Relaxed structures: ZrSiC2

Biaxial strain was applied to ZrSiC2 in the (0001) plane. Positive strain is tensile. Indices refer to the conventional cell of the ordered crystal (R3m). The atoms and the rest of the lattice relaxed, so that the only stress is the imposed one.

ZrSiC2 (R3m), +1.5% biaxial strain in the (0001) plane, relaxed in PBE (VASP):
{"group": "R3m", "cell": {"a": 3.364, "c": 16.85}, "sites": [["C", "3a", 0, 0, 0.509], ["C", "3a", 0, 0, 0.9892], ["Si", "3a", 0, 0, 0.8764], ["Zr", "3a", 0, 0, 0.3755]]}

ZrSiC2 (R3m), +3% biaxial strain in the (0001) plane, relaxed in PBE (VASP):
{"group": "R3m", "cell": {"a": 3.414, "c": 16.712}, "sites": [["C", "3a", 0, 0, 0.5087], ["C", "3a", 0, 0, 0.99], ["Si", "3a", 0, 0, 0.8765], ["Zr", "3a", 0, 0, 0.3747]]}

ZrSiC2 (R3m), +4.5% biaxial strain in the (0001) plane, relaxed in PBE (VASP):
{"group": "R3m", "cell": {"a": 3.463, "c": 16.573}, "sites": [["C", "3a", 0, 0, 0.5084], ["C", "3a", 0, 0, 0.991], ["Si", "3a", 0, 0, 0.8767], ["Zr", "3a", 0, 0, 0.3739]]}

ZrSiC2 (R3m), +4.5% biaxial strain in the (0001) plane, other dimensions held, relaxed in PBE (VASP):
{"group": "R3m", "cell": {"a": 3.463, "c": 16.983}, "sites": [["C", "3a", 0, 0, 0.5082], ["C", "3a", 0, 0, 0.9904], ["Si", "3a", 0, 0, 0.8771], ["Zr", "3a", 0, 0, 0.3743]]}
